Relaxed structures: AlGaV2Se8

Biaxial strain was applied to AlGaV2Se8 in the (001) plane. Positive strain is tensile. Indices refer to the conventional cell of the ordered crystal (C2). On the tetragonal axes of the simpler crystal in which Al and Ga aren't told apart, (001) is of the type {110}. The atoms and the rest of the lattice relaxed, so that the only stress is the imposed one.

AlGaV2Se8 (C2), -1.5% biaxial strain in the (001) plane, relaxed in PBEsol:
{"group": "C2", "cell": {"a": 7.593, "b": 10.002, "c": 7.791, "beta": 90.01}, "sites": [["Al", "2b", 0, 0.5035, 0.5], ["Ga", "2a", 0, 0.9993, 0], ["Se", "4c", 0.0015, 0.1287, 0.7369], ["Se", "4c", 0.0031, 0.6284, 0.2365], ["Se", "4c", 0.2308, 0.3705, 0.0038], ["Se", "4c", 0.2367, 0.8704, 0.5003], ["V", "4c", 0.2491, 0.7506, 0.7487]]}

AlGaV2Se8 (C2), -0.75% biaxial strain in the (001) plane, relaxed in PBEsol:
{"group": "C2", "cell": {"a": 7.651, "b": 10.078, "c": 7.749, "beta": 90.01}, "sites": [["Al", "2a", 0, 0.0024, 0], ["Ga", "2b", 0, 0.4987, 0.5], ["Se", "4c", 0.0001, 0.6293, 0.7629], ["Se", "4c", 0.001, 0.1285, 0.7366], ["Se", "4c", 0.2326, 0.8706, 0.5033], ["Se", "4c", 0.238, 0.3706, 0], ["V", "4c", 0.2491, 0.2503, 0.2487]]}

AlGaV2Se8 (C2), +0.75% biaxial strain in the (001) plane, relaxed in PBEsol:
{"group": "C2", "cell": {"a": 7.767, "b": 10.23, "c": 7.674, "beta": 90.05}, "sites": [["Al", "2a", 0, 0.0009, 0], ["Ga", "2b", 0, 0.4972, 0.5], ["Se", "4c", 0.0029, 0.1292, 0.2627], ["Se", "4c", 0.0038, 0.6302, 0.7622], ["Se", "4c", 0.236, 0.8707, 0.5024], ["Se", "4c", 0.2412, 0.3708, 0.9994], ["V", "4c", 0.2492, 0.2499, 0.2488]]}

AlGaV2Se8 (C2), +1.5% biaxial strain in the (001) plane, relaxed in PBEsol:
{"group": "C2", "cell": {"a": 7.825, "b": 10.306, "c": 7.638, "beta": 90.01}, "sites": [["Al", "2a", 0, 0.0001, 0], ["Ga", "2b", 0, 0.4967, 0.5], ["Se", "4c", 0.0047, 0.1295, 0.2623], ["Se", "4c", 0.0057, 0.6307, 0.7618], ["Se", "4c", 0.2379, 0.8708, 0.5022], ["Se", "4c", 0.2429, 0.3708, 0.9988], ["V", "4c", 0.2491, 0.2497, 0.2486]]}

AlGaV2Se8 (C2), +1.5% biaxial strain in the (001) plane, other dimensions held, relaxed in PBEsol:
{"group": "C2", "cell": {"a": 7.825, "b": 10.306, "c": 7.709, "beta": 90.01}, "sites": [["Al", "2a", 0, 0.0008, 0], ["Ga", "2b", 0, 0.4972, 0.5], ["Se", "4c", 0.005, 0.1294, 0.2609], ["Se", "4c", 0.0057, 0.6306, 0.7602], ["Se", "4c", 0.2384, 0.8706, 0.5039], ["Se", "4c", 0.2435, 0.3706, 0.0009], ["V", "4c", 0.2492, 0.2499, 0.2488]]}
